Relaxed structures: IrPdCuAl

In IrPdCuAl, every Pd atom was replaced by Co, Ni or Ag. Each began in the structure of IrPdCuAl, and the atoms and the lattice relaxed within its symmetry.

IrPdCuAl (F-43m), relaxed in LDA (VASP):
{"group": "F-43m", "cell": {"a": 5.918}, "sites": [["Al", "4c", 0.25, 0.25, 0.25], ["Cu", "4d", 0.25, 0.25, 0.75], ["Ir", "4a", 0, 0, 0], ["Pd", "4b", 0, 0, 0.5]]}

IrPdCuAl (F-43m), relaxed in SOGGA11 (VASP):
{"group": "F-43m", "cell": {"a": 6.041}, "sites": [["Al", "4d", 0.25, 0.25, 0.75], ["Cu", "4c", 0.25, 0.25, 0.25], ["Ir", "4a", 0, 0, 0], ["Pd", "4b", 0, 0, 0.5]]}

IrPdCuAl (F-43m), relaxed in r2SCAN+rVV10 (our DFT code):
{"group": "F-43m", "cell": {"a": 5.955}, "sites": [["Al", "4d", 0.25, 0.25, 0.75], ["Cu", "4c", 0.25, 0.25, 0.25], ["Ir", "4a", 0, 0, 0], ["Pd", "4b", 0, 0, 0.5]]}

IrPdCuAl (F-43m), relaxed in HISS (our DFT code):
{"group": "F-43m", "cell": {"a": 5.956}, "sites": [["Al", "4d", 0.25, 0.25, 0.75], ["Cu", "4c", 0.25, 0.25, 0.25], ["Ir", "4a", 0, 0, 0], ["Pd", "4b", 0, 0, 0.5]]}

IrCoCuAl (F-43m), spin-polarized, relaxed in SOGGA11 (VASP):
{"group": "F-43m", "cell": {"a": 5.924}, "sites": [["Al", "4d", 0.25, 0.25, 0.75], ["Co", "4b", 0, 0, 0.5], ["Cu", "4c", 0.25, 0.25, 0.25], ["Ir", "4a", 0, 0, 0]]}

IrCoCuAl (F-43m), spin-polarized, relaxed in r2SCAN+rVV10 (our DFT code):
{"group": "F-43m", "cell": {"a": 5.845}, "sites": [["Al", "4d", 0.25, 0.25, 0.75], ["Co", "4b", 0, 0, 0.5], ["Cu", "4c", 0.25, 0.25, 0.25], ["Ir", "4a", 0, 0, 0]]}

IrCoCuAl (F-43m), spin-polarized, relaxed in HSE06 (our DFT code):
{"group": "F-43m", "cell": {"a": 5.913}, "sites": [["Al", "4c", 0.25, 0.25, 0.25], ["Co", "4b", 0, 0, 0.5], ["Cu", "4d", 0.25, 0.25, 0.75], ["Ir", "4a", 0, 0, 0]]}

IrCoCuAl (F-43m), spin-polarized, relaxed in HISS (our DFT code):
{"group": "F-43m", "cell": {"a": 5.906}, "sites": [["Al", "4d", 0.25, 0.25, 0.75], ["Co", "4b", 0, 0, 0.5], ["Cu", "4c", 0.25, 0.25, 0.25], ["Ir", "4a", 0, 0, 0]]}

IrNiCuAl (F-43m), relaxed in SOGGA11 (VASP):
{"group": "F-43m", "cell": {"a": 5.935}, "sites": [["Al", "4d", 0.25, 0.25, 0.75], ["Cu", "4c", 0.25, 0.25, 0.25], ["Ir", "4a", 0, 0, 0], ["Ni", "4b", 0, 0, 0.5]]}

IrNiCuAl (F-43m), relaxed in r2SCAN+rVV10 (our DFT code):
{"group": "F-43m", "cell": {"a": 5.807}, "sites": [["Al", "4c", 0.25, 0.25, 0.25], ["Cu", "4d", 0.25, 0.25, 0.75], ["Ir", "4a", 0, 0, 0], ["Ni", "4b", 0, 0, 0.5]]}

IrNiCuAl (F-43m), relaxed in HSE06 (our DFT code):
{"group": "F-43m", "cell": {"a": 5.826}, "sites": [["Al", "4d", 0.25, 0.25, 0.75], ["Cu", "4c", 0.25, 0.25, 0.25], ["Ir", "4a", 0, 0, 0], ["Ni", "4b", 0, 0, 0.5]]}

IrNiCuAl (F-43m), relaxed in HISS (our DFT code):
{"group": "F-43m", "cell": {"a": 5.803}, "sites": [["Al", "4d", 0.25, 0.25, 0.75], ["Cu", "4c", 0.25, 0.25, 0.25], ["Ir", "4a", 0, 0, 0], ["Ni", "4b", 0, 0, 0.5]]}

IrAgCuAl (F-43m), relaxed in r2SCAN (our DFT code):
{"group": "F-43m", "cell": {"a": 6.068}, "sites": [["Ag", "4b", 0, 0, 0.5], ["Al", "4d", 0.25, 0.25, 0.75], ["Cu", "4c", 0.25, 0.25, 0.25], ["Ir", "4a", 0, 0, 0]]}

IrAgCuAl (F-43m), relaxed in PBEsol (our DFT code):
{"group": "F-43m", "cell": {"a": 6.045}, "sites": [["Ag", "4b", 0, 0, 0.5], ["Al", "4d", 0.25, 0.25, 0.75], ["Cu", "4c", 0.25, 0.25, 0.25], ["Ir", "4a", 0, 0, 0]]}

IrAgCuAl (F-43m), relaxed in LDA (VASP):
{"group": "F-43m", "cell": {"a": 6.002}, "sites": [["Ag", "4b", 0, 0, 0.5], ["Al", "4c", 0.25, 0.25, 0.25], ["Cu", "4d", 0.25, 0.25, 0.75], ["Ir", "4a", 0, 0, 0]]}

IrAgCuAl (F-43m), relaxed in SOGGA11 (VASP):
{"group": "F-43m", "cell": {"a": 6.146}, "sites": [["Ag", "4b", 0, 0, 0.5], ["Al", "4d", 0.25, 0.25, 0.75], ["Cu", "4c", 0.25, 0.25, 0.25], ["Ir", "4a", 0, 0, 0]]}

IrAgCuAl (F-43m), relaxed in r2SCAN+rVV10 (our DFT code):
{"group": "F-43m", "cell": {"a": 6.047}, "sites": [["Ag", "4b", 0, 0, 0.5], ["Al", "4c", 0.25, 0.25, 0.25], ["Cu", "4d", 0.25, 0.25, 0.75], ["Ir", "4a", 0, 0, 0]]}

IrAgCuAl (F-43m), relaxed in HSE06 (our DFT code):
{"group": "F-43m", "cell": {"a": 6.08}, "sites": [["Ag", "4b", 0, 0, 0.5], ["Al", "4d", 0.25, 0.25, 0.75], ["Cu", "4c", 0.25, 0.25, 0.25], ["Ir", "4a", 0, 0, 0]]}

IrAgCuAl (F-43m), relaxed in HISS (our DFT code):
{"group": "F-43m", "cell": {"a": 6.064}, "sites": [["Ag", "4b", 0, 0, 0.5], ["Al", "4c", 0.25, 0.25, 0.25], ["Cu", "4d", 0.25, 0.25, 0.75], ["Ir", "4a", 0, 0, 0]]}

IrAgCuAl (F-43m), held on the lattice of IrPdCuAl, relaxed in r2SCAN (our DFT code):
{"group": "F-43m", "cell": {"a": 5.974}, "sites": [["Ag", "4b", 0, 0, 0.5], ["Al", "4d", 0.25, 0.25, 0.75], ["Cu", "4c", 0.25, 0.25, 0.25], ["Ir", "4a", 0, 0, 0]]}

IrAgCuAl (F-43m), held on the lattice of IrPdCuAl, relaxed in PBEsol (our DFT code):
{"group": "F-43m", "cell": {"a": 5.955}, "sites": [["Ag", "4b", 0, 0, 0.5], ["Al", "4d", 0.25, 0.25, 0.75], ["Cu", "4c", 0.25, 0.25, 0.25], ["Ir", "4a", 0, 0, 0]]}

IrAgCuAl (F-43m), held on the lattice of IrPdCuAl, relaxed in SOGGA11 (VASP):
{"group": "F-43m", "cell": {"a": 6.041}, "sites": [["Ag", "4b", 0, 0, 0.5], ["Al", "4c", 0.25, 0.25, 0.25], ["Cu", "4d", 0.25, 0.25, 0.75], ["Ir", "4a", 0, 0, 0]]}

IrAgCuAl (F-43m), held on the lattice of IrPdCuAl, relaxed in r2SCAN+rVV10 (our DFT code):
{"group": "F-43m", "cell": {"a": 5.955}, "sites": [["Ag", "4b", 0, 0, 0.5], ["Al", "4d", 0.25, 0.25, 0.75], ["Cu", "4c", 0.25, 0.25, 0.25], ["Ir", "4a", 0, 0, 0]]}

IrAgCuAl (F-43m), held on the lattice of IrPdCuAl, relaxed in HSE06 (our DFT code):
{"group": "F-43m", "cell": {"a": 5.974}, "sites": [["Ag", "4b", 0, 0, 0.5], ["Al", "4c", 0.25, 0.25, 0.25], ["Cu", "4d", 0.25, 0.25, 0.75], ["Ir", "4a", 0, 0, 0]]}

IrAgCuAl (F-43m), held on the lattice of IrPdCuAl, relaxed in HISS (our DFT code):
{"group": "F-43m", "cell": {"a": 5.956}, "sites": [["Ag", "4b", 0, 0, 0.5], ["Al", "4d", 0.25, 0.25, 0.75], ["Cu", "4c", 0.25, 0.25, 0.25], ["Ir", "4a", 0, 0, 0]]}
